Relaxed structures: MgSn4Te5

In MgSn4Te5, every Te atom was replaced by S or Se. Each began in the structure of MgSn4Te5, and the atoms and the lattice relaxed within its symmetry.

MgSn4Te5 (I4/m), relaxed in LAK (VASP):
{"group": "I4/m", "cell": {"a": 10.265, "c": 6.524}, "sites": [["Mg", "2a", 0, 0, 0], ["Sn", "8h", 0.1161, 0.2892, 0.5], ["Te", "2b", 0, 0, 0.5], ["Te", "8h", 0.0972, 0.2762, 0]]}

MgSn4Te5 (I4/m), relaxed in HSE06 (VASP):
{"group": "I4/m", "cell": {"a": 9.924, "c": 6.303}, "sites": [["Mg", "2a", 0, 0, 0], ["Sn", "8h", 0.1021, 0.2974, 0.5], ["Te", "2b", 0, 0, 0.5], ["Te", "8h", 0.0956, 0.2872, 0]]}

MgSn4S5 (I4/m), relaxed in PBEsol (VASP):
{"group": "I4/m", "cell": {"a": 8.958, "c": 5.707}, "sites": [["Mg", "2a", 0, 0, 0], ["S", "2b", 0, 0, 0.5], ["S", "8h", 0.1024, 0.2715, 0], ["Sn", "8h", 0.1059, 0.2971, 0.5]]}

MgSn4S5 (I4/m), relaxed in SOGGA (VASP):
{"group": "I4/m", "cell": {"a": 8.905, "c": 5.674}, "sites": [["Mg", "2a", 0, 0, 0], ["S", "2b", 0, 0, 0.5], ["S", "8h", 0.1025, 0.2724, 0], ["Sn", "8h", 0.1048, 0.2979, 0.5]]}

MgSn4S5 (I4/m), relaxed in HSE06 (VASP):
{"group": "I4/m", "cell": {"a": 9.112, "c": 5.734}, "sites": [["Mg", "2a", 0, 0, 0], ["S", "2b", 0, 0, 0.5], ["S", "8h", 0.1074, 0.263, 0], ["Sn", "8h", 0.1102, 0.294, 0.5]]}

MgSn4Se5 (I4/m), relaxed in PBEsol (VASP):
{"group": "I4/m", "cell": {"a": 9.269, "c": 5.935}, "sites": [["Mg", "2a", 0, 0, 0], ["Se", "2b", 0, 0, 0.5], ["Se", "8h", 0.0969, 0.2815, 0], ["Sn", "8h", 0.1035, 0.2975, 0.5]]}

MgSn4Se5 (I4/m), relaxed in SOGGA (VASP):
{"group": "I4/m", "cell": {"a": 9.219, "c": 5.901}, "sites": [["Mg", "2a", 0, 0, 0], ["Se", "2b", 0, 0, 0.5], ["Se", "8h", 0.0969, 0.2825, 0], ["Sn", "8h", 0.1026, 0.2979, 0.5]]}

MgSn4Se5 (I4/m), relaxed in LAK (VASP):
{"group": "I4/m", "cell": {"a": 9.717, "c": 6.131}, "sites": [["Mg", "2a", 0, 0, 0], ["Se", "2b", 0, 0, 0.5], ["Se", "8h", 0.1076, 0.2607, 0], ["Sn", "8h", 0.1144, 0.289, 0.5]]}

MgSn4Se5 (I4/m), relaxed in HSE06 (VASP):
{"group": "I4/m", "cell": {"a": 9.389, "c": 5.969}, "sites": [["Mg", "2a", 0, 0, 0], ["Se", "2b", 0, 0, 0.5], ["Se", "8h", 0.0985, 0.2762, 0], ["Sn", "8h", 0.1084, 0.2946, 0.5]]}
